Relaxed structures: NiGaZn2

Biaxial strain was applied to NiGaZn2 in the (001) plane. Positive strain is tensile. Indices refer to the conventional cell of the ordered crystal (P4/mmm). The atoms and the rest of the lattice relaxed, so that the only stress is the imposed one.

NiGaZn2 (P4/mmm), +0.5% biaxial strain in the (001) plane, relaxed in PBE (VASP):
{"group": "P4/mmm", "cell": {"a": 2.754, "c": 7.648}, "sites": [["Ga", "1a", 0, 0, 0], ["Ni", "1b", 0, 0, 0.5], ["Zn", "2h", 0.5, 0.5, 0.2891]]}

NiGaZn2 (P4/mmm), +1% biaxial strain in the (001) plane, relaxed in PBE (VASP):
{"group": "P4/mmm", "cell": {"a": 2.768, "c": 7.585}, "sites": [["Ga", "1a", 0, 0, 0], ["Ni", "1b", 0, 0, 0.5], ["Zn", "2h", 0.5, 0.5, 0.2892]]}

NiGaZn2 (P4/mmm), +1.5% biaxial strain in the (001) plane, relaxed in PBE (VASP):
{"group": "P4/mmm", "cell": {"a": 2.782, "c": 7.509}, "sites": [["Ga", "1a", 0, 0, 0], ["Ni", "1b", 0, 0, 0.5], ["Zn", "2h", 0.5, 0.5, 0.2891]]}

NiGaZn2 (P4/mmm), +1.5% biaxial strain in the (001) plane, other dimensions held, relaxed in PBE (VASP):
{"group": "P4/mmm", "cell": {"a": 2.782, "c": 7.692}, "sites": [["Ga", "1a", 0, 0, 0], ["Ni", "1b", 0, 0, 0.5], ["Zn", "2h", 0.5, 0.5, 0.2919]]}
